Relaxed structures: TiMoSi4

A uniaxial stress strained TiMoSi4 along [100]. Positive strain is tensile. Indices refer to the conventional cell of the ordered crystal (Amm2). The atoms and the rest of the lattice relaxed, so that the only stress is the imposed one.

TiMoSi4 (Amm2), -1.6% uniaxial strain along [100], relaxed in PBEsol (VASP):
{"group": "Amm2", "cell": {"a": 3.517, "b": 3.478, "c": 13.572}, "sites": [["Mo", "2a", 0, 0, 0.8903], ["Si", "2a", 0, 0, 0.2463], ["Si", "2a", 0, 0, 0.5647], ["Si", "2b", 0.5, 0, 0.4439], ["Si", "2b", 0.5, 0, 0.7488], ["Ti", "2b", 0.5, 0, 0.106]]}

TiMoSi4 (Amm2), -0.8% uniaxial strain along [100], relaxed in PBEsol (VASP):
{"group": "Amm2", "cell": {"a": 3.545, "b": 3.465, "c": 13.524}, "sites": [["Mo", "2a", 0, 0, 0.1093], ["Si", "2a", 0, 0, 0.4356], ["Si", "2a", 0, 0, 0.754], ["Si", "2b", 0.5, 0, 0.2506], ["Si", "2b", 0.5, 0, 0.5562], ["Ti", "2b", 0.5, 0, 0.8942]]}

TiMoSi4 (Amm2), +0.8% uniaxial strain along [100], relaxed in PBEsol (VASP):
{"group": "Amm2", "cell": {"a": 3.602, "b": 3.445, "c": 13.383}, "sites": [["Mo", "2a", 0, 0, 0.8919], ["Si", "2a", 0, 0, 0.2456], ["Si", "2a", 0, 0, 0.5637], ["Si", "2b", 0.5, 0, 0.4429], ["Si", "2b", 0.5, 0, 0.7508], ["Ti", "2b", 0.5, 0, 0.105]]}

TiMoSi4 (Amm2), +1.6% uniaxial strain along [100], relaxed in PBEsol (VASP):
{"group": "Amm2", "cell": {"a": 3.631, "b": 3.435, "c": 13.29}, "sites": [["Mo", "2a", 0, 0, 0.1071], ["Si", "2a", 0, 0, 0.4367], ["Si", "2a", 0, 0, 0.7545], ["Si", "2b", 0.5, 0, 0.2482], ["Si", "2b", 0.5, 0, 0.5579], ["Ti", "2b", 0.5, 0, 0.8955]]}

TiMoSi4 (Amm2), +1.6% uniaxial strain along [100], other dimensions held, relaxed in PBEsol (VASP):
{"group": "Amm2", "cell": {"a": 3.631, "b": 3.455, "c": 13.459}, "sites": [["Mo", "2a", 0, 0, 0.8918], ["Si", "2a", 0, 0, 0.2458], ["Si", "2a", 0, 0, 0.5629], ["Si", "2b", 0.5, 0, 0.4428], ["Si", "2b", 0.5, 0, 0.7513], ["Ti", "2b", 0.5, 0, 0.1054]]}
